Relaxed structures: Ti4ZnAl11

The amount of V in Ti4ZnAl11 was varied, by putting it in place of one Ti atom (site 1 of 4) in cells of 32 and 16 atoms. In each cell the atoms and the lattice relaxed.

Ti4ZnAl11 (P4mm), relaxed in r2SCAN:
{"group": "P4mm", "cell": {"a": 3.884, "c": 16.424}, "sites": [["Al", "1a", 0, 0, 0.4939], ["Al", "1b", 0.5, 0.5, 0.2426], ["Al", "1b", 0.5, 0.5, 0.9886], ["Al", "2c", 0, 0.5, 0.1167], ["Al", "2c", 0, 0.5, 0.3683], ["Al", "2c", 0, 0.5, 0.62], ["Al", "2c", 0, 0.5, 0.8642], ["Ti", "1a", 0, 0, 0.236], ["Ti", "1a", 0, 0, 0.999], ["Ti", "1b", 0.5, 0.5, 0.5005], ["Ti", "1b", 0.5, 0.5, 0.7361], ["Zn", "1a", 0, 0, 0.7406]]}

Ti4ZnAl11 (P4mm), relaxed in PBEsol:
{"group": "P4mm", "cell": {"a": 3.874, "c": 16.396}, "sites": [["Al", "1a", 0, 0, 0.4943], ["Al", "1b", 0.5, 0.5, 0.2425], ["Al", "1b", 0.5, 0.5, 0.9885], ["Al", "2c", 0, 0.5, 0.1166], ["Al", "2c", 0, 0.5, 0.3684], ["Al", "2c", 0, 0.5, 0.6203], ["Al", "2c", 0, 0.5, 0.8638], ["Ti", "1a", 0, 0, 0.2359], ["Ti", "1a", 0, 0, 0.999], ["Ti", "1b", 0.5, 0.5, 0.5008], ["Ti", "1b", 0.5, 0.5, 0.7361], ["Zn", "1a", 0, 0, 0.7405]]}

Ti4ZnAl11 (P4mm), relaxed in HISS:
{"group": "P4mm", "cell": {"a": 3.871, "c": 16.394}, "sites": [["Al", "1a", 0, 0, 0.494], ["Al", "1b", 0.5, 0.5, 0.2425], ["Al", "1b", 0.5, 0.5, 0.9888], ["Al", "2c", 0, 0.5, 0.1167], ["Al", "2c", 0, 0.5, 0.3683], ["Al", "2c", 0, 0.5, 0.6201], ["Al", "2c", 0, 0.5, 0.8641], ["Ti", "1a", 0, 0, 0.2357], ["Ti", "1a", 0, 0, 0.9995], ["Ti", "1b", 0.5, 0.5, 0.5007], ["Ti", "1b", 0.5, 0.5, 0.7357], ["Zn", "1a", 0, 0, 0.7404]]}

Ti4ZnAl11 (P4mm), relaxed in HSE06:
{"group": "P4mm", "cell": {"a": 3.886, "c": 16.452}, "sites": [["Al", "1a", 0, 0, 0.494], ["Al", "1b", 0.5, 0.5, 0.2425], ["Al", "1b", 0.5, 0.5, 0.9889], ["Al", "2c", 0, 0.5, 0.1168], ["Al", "2c", 0, 0.5, 0.3682], ["Al", "2c", 0, 0.5, 0.6199], ["Al", "2c", 0, 0.5, 0.8643], ["Ti", "1a", 0, 0, 0.2356], ["Ti", "1a", 0, 0, 0.9996], ["Ti", "1b", 0.5, 0.5, 0.5006], ["Ti", "1b", 0.5, 0.5, 0.7357], ["Zn", "1a", 0, 0, 0.7405]]}

V substituting for Ti (site 1 of 4) in Ti4ZnAl11 (P4mm), 12.5% V, relaxed in r2SCAN:
{"group": "I4mm", "cell": {"a": 5.475, "c": 32.763}, "sites": [["Al", "2a", 0, 0, 0.2469], ["Al", "2a", 0, 0, 0.7469], ["Al", "4b", 0, 0.5, 0.1208], ["Al", "4b", 0, 0.5, 0.4945], ["Al", "8c", 0.2486, 0.2486, 0.0576], ["Al", "8c", 0.2488, 0.2488, 0.933], ["Al", "8c", 0.2499, 0.2499, 0.6838], ["Al", "8c", 0.2499, 0.2499, 0.8102], ["Ti", "2a", 0, 0, 0.1178], ["Ti", "2a", 0, 0, 0.4993], ["Ti", "2a", 0, 0, 0.6177], ["Ti", "4b", 0, 0.5, 0.25], ["Ti", "4b", 0, 0.5, 0.369], ["V", "2a", 0, 0, 0.9995], ["Zn", "2a", 0, 0, 0.3704], ["Zn", "2a", 0, 0, 0.8706]]}

V substituting for Ti (site 1 of 4) in Ti4ZnAl11 (P4mm), 12.5% V, relaxed in PBEsol:
{"group": "I4mm", "cell": {"a": 5.463, "c": 32.702}, "sites": [["Al", "2a", 0, 0, 0.247], ["Al", "2a", 0, 0, 0.7471], ["Al", "4b", 0, 0.5, 0.1208], ["Al", "4b", 0, 0.5, 0.4944], ["Al", "8c", 0.2486, 0.2486, 0.0576], ["Al", "8c", 0.2489, 0.2489, 0.9327], ["Al", "8c", 0.2499, 0.2499, 0.8103], ["Al", "8c", 0.2499, 0.2499, 0.6839], ["Ti", "2a", 0, 0, 0.1178], ["Ti", "2a", 0, 0, 0.4993], ["Ti", "2a", 0, 0, 0.6176], ["Ti", "4b", 0, 0.5, 0.2501], ["Ti", "4b", 0, 0.5, 0.369], ["V", "2a", 0, 0, 0.9996], ["Zn", "2a", 0, 0, 0.3704], ["Zn", "2a", 0, 0, 0.8706]]}

V substituting for Ti (site 1 of 4) in Ti4ZnAl11 (P4mm), 12.5% V, relaxed in HISS:
{"group": "I4mm", "cell": {"a": 5.455, "c": 32.709}, "sites": [["Al", "2a", 0, 0, 0.2469], ["Al", "2a", 0, 0, 0.7471], ["Al", "4b", 0, 0.5, 0.1206], ["Al", "4b", 0, 0.5, 0.4945], ["Al", "8c", 0.2487, 0.2487, 0.0575], ["Al", "8c", 0.249, 0.249, 0.933], ["Al", "8c", 0.2499, 0.2499, 0.6838], ["Al", "8c", 0.2499, 0.2499, 0.8102], ["Ti", "2a", 0, 0, 0.1175], ["Ti", "2a", 0, 0, 0.4996], ["Ti", "2a", 0, 0, 0.6176], ["Ti", "4b", 0, 0.5, 0.25], ["Ti", "4b", 0, 0.5, 0.3689], ["V", "2a", 0, 0, 0.9998], ["Zn", "2a", 0, 0, 0.3703], ["Zn", "2a", 0, 0, 0.8706]]}

V substituting for Ti (site 1 of 4) in Ti4ZnAl11 (P4mm), 12.5% V, relaxed in HSE06:
{"group": "I4mm", "cell": {"a": 5.475, "c": 32.836}, "sites": [["Al", "2a", 0, 0, 0.2469], ["Al", "2a", 0, 0, 0.7471], ["Al", "4b", 0, 0.5, 0.1207], ["Al", "4b", 0, 0.5, 0.4946], ["Al", "8c", 0.2487, 0.2487, 0.0576], ["Al", "8c", 0.2489, 0.2489, 0.933], ["Al", "8c", 0.2499, 0.2499, 0.6838], ["Al", "8c", 0.2499, 0.2499, 0.8101], ["Ti", "2a", 0, 0, 0.1175], ["Ti", "2a", 0, 0, 0.4996], ["Ti", "2a", 0, 0, 0.6176], ["Ti", "4b", 0, 0.5, 0.25], ["Ti", "4b", 0, 0.5, 0.3689], ["V", "2a", 0, 0, 0.9999], ["Zn", "2a", 0, 0, 0.3704], ["Zn", "2a", 0, 0, 0.8706]]}

V substituting for Ti (site 1 of 4) in Ti4ZnAl11 (P4mm), 25% V, relaxed in r2SCAN:
16
Lattice="3.8591 0 0 0 3.8591 0 0 0 16.3403" pbc="T T T"
Al 1.93 0 1.854
Al 0 1.93 1.854
Ti 0 0 3.828
Al 1.93 1.93 3.922
Al 1.93 0 6
Al 0 1.93 6
Al 0 0 8.076
Ti 1.93 1.93 8.169
Al 1.93 0 10.15
Al 0 1.93 10.15
Zn 0 0 12.122
Ti 1.93 1.93 12.093
Al 1.93 0 14.17
Al 0 1.93 14.17
Al 1.93 1.93 16.15
V 0 0 16.326

V substituting for Ti (site 1 of 4) in Ti4ZnAl11 (P4mm), 25% V, relaxed in PBEsol:
16
Lattice="3.8494 0 0 0 3.8494 0 0 0 16.3251" pbc="T T T"
Al 1.925 0 1.852
Al 0 1.925 1.852
Ti 0 0 3.826
Al 1.925 1.925 3.919
Al 1.925 0 5.998
Al 0 1.925 5.998
Al 0 0 8.073
Ti 1.925 1.925 8.166
Al 1.925 0 10.144
Al 0 1.925 10.144
Zn 0 0 12.108
Ti 1.925 1.925 12.078
Al 1.925 0 14.147
Al 0 1.925 14.147
Al 1.925 1.925 16.136
V 0 0 16.31

V substituting for Ti (site 1 of 4) in Ti4ZnAl11 (P4mm), 25% V, relaxed in HISS:
16
Lattice="3.8444 0 0 0 3.8444 0 0 0 16.3005" pbc="T T T"
Al 1.922 0 1.849
Al 0 1.922 1.849
Ti 0 0 3.815
Al 1.922 1.922 3.904
Al 1.922 0 5.984
Al 0 1.922 5.984
Al 0 0 8.058
Ti 1.922 1.922 8.156
Al 1.922 0 10.128
Al 0 1.922 10.128
Zn 0 0 12.092
Ti 1.922 1.922 12.058
Al 1.922 0 14.136
Al 0 1.922 14.136
Al 1.922 1.922 16.109
V 0 0 16.292

V substituting for Ti (site 1 of 4) in Ti4ZnAl11 (P4mm), 25% V, relaxed in HSE06:
16
Lattice="3.8587 0 0 0 3.8587 0 0 0 16.3701" pbc="T T T"
Al 1.929 0 1.859
Al 0 1.929 1.859
Ti 0 0 3.83
Al 1.929 1.929 3.923
Al 1.929 0 6.009
Al 0 1.929 6.009
Al 0 0 8.093
Ti 1.929 1.929 8.187
Al 1.929 0 10.167
Al 0 1.929 10.167
Zn 0 0 12.143
Ti 1.929 1.929 12.11
Al 1.929 0 14.197
Al 0 1.929 14.197
Al 1.929 1.929 16.181
V 0 0 16.368
